Relaxed structures: LuAuGe

A uniaxial stress strained LuAuGe along [0001]. Positive strain is tensile. The atoms and the rest of the lattice relaxed, so that the only stress is the imposed one.

LuAuGe (P63mc), relaxed in SCAN (VASP):
{"group": "P6_3mc", "cell": {"a": 4.349, "c": 7.067}, "sites": [["Au", "2b", "1/3", "2/3", 0.6958], ["Ge", "2b", "1/3", "2/3", 0.2894], ["Lu", "2a", 0, 0, 0.4975]]}

LuAuGe (P63mc), -1% uniaxial strain along [0001], relaxed in PBE (GPAW):
{"group": "P6_3mc", "cell": {"a": 4.457, "c": 7.099}, "sites": [["Au", "2b", "1/3", "2/3", 0.697], ["Ge", "2b", "1/3", "2/3", 0.2899], ["Lu", "2a", 0, 0, 0.4959]]}

LuAuGe (P63mc), -1% uniaxial strain along [0001], relaxed in PBEsol (SIESTA):
{"group": "P6_3mc", "cell": {"a": 4.403, "c": 6.955}, "sites": [["Au", "2b", "1/3", "2/3", 0.698], ["Ge", "2b", "1/3", "2/3", 0.2895], ["Lu", "2a", 0, 0, 0.4952]]}

LuAuGe (P63mc), -0.5% uniaxial strain along [0001], relaxed in PBE (GPAW):
{"group": "P6_3mc", "cell": {"a": 4.452, "c": 7.135}, "sites": [["Au", "2b", "1/3", "2/3", 0.6969], ["Ge", "2b", "1/3", "2/3", 0.29], ["Lu", "2a", 0, 0, 0.4957]]}

LuAuGe (P63mc), -0.5% uniaxial strain along [0001], relaxed in PBEsol (SIESTA):
{"group": "P6_3mc", "cell": {"a": 4.399, "c": 6.99}, "sites": [["Au", "2b", "1/3", "2/3", 0.698], ["Ge", "2b", "1/3", "2/3", 0.2896], ["Lu", "2a", 0, 0, 0.4951]]}

LuAuGe (P63mc), +0.5% uniaxial strain along [0001], relaxed in PBE (GPAW):
{"group": "P6_3mc", "cell": {"a": 4.443, "c": 7.206}, "sites": [["Au", "2b", "1/3", "2/3", 0.6969], ["Ge", "2b", "1/3", "2/3", 0.2903], ["Lu", "2a", 0, 0, 0.4955]]}

LuAuGe (P63mc), +0.5% uniaxial strain along [0001], relaxed in PBEsol (SIESTA):
{"group": "P6_3mc", "cell": {"a": 4.39, "c": 7.06}, "sites": [["Au", "2b", "1/3", "2/3", 0.6976], ["Ge", "2b", "1/3", "2/3", 0.2901], ["Lu", "2a", 0, 0, 0.4951]]}

LuAuGe (P63mc), +1% uniaxial strain along [0001], relaxed in PBE (GPAW):
{"group": "P6_3mc", "cell": {"a": 4.439, "c": 7.242}, "sites": [["Au", "2b", "1/3", "2/3", 0.6969], ["Ge", "2b", "1/3", "2/3", 0.2904], ["Lu", "2a", 0, 0, 0.4954]]}

LuAuGe (P63mc), +1% uniaxial strain along [0001], relaxed in SCAN (VASP):
{"group": "P6_3mc", "cell": {"a": 4.338, "c": 7.134}, "sites": [["Au", "2b", "1/3", "2/3", 0.6962], ["Ge", "2b", "1/3", "2/3", 0.2895], ["Lu", "2a", 0, 0, 0.497]]}

LuAuGe (P63mc), +1% uniaxial strain along [0001], relaxed in PBEsol (SIESTA):
{"group": "P6_3mc", "cell": {"a": 4.386, "c": 7.095}, "sites": [["Au", "2b", "1/3", "2/3", 0.6974], ["Ge", "2b", "1/3", "2/3", 0.2903], ["Lu", "2a", 0, 0, 0.4951]]}

LuAuGe (P63mc), +1% uniaxial strain along [0001], other dimensions held, relaxed in PBE (GPAW):
{"group": "P6_3mc", "cell": {"a": 4.448, "c": 7.242}, "sites": [["Au", "2b", "1/3", "2/3", 0.6966], ["Ge", "2b", "1/3", "2/3", 0.2905], ["Lu", "2a", 0, 0, 0.4956]]}

LuAuGe (P63mc), +1% uniaxial strain along [0001], other dimensions held, relaxed in PBEsol (SIESTA):
{"group": "P6_3mc", "cell": {"a": 4.394, "c": 7.095}, "sites": [["Au", "2b", "1/3", "2/3", 0.6972], ["Ge", "2b", "1/3", "2/3", 0.2902], ["Lu", "2a", 0, 0, 0.4953]]}
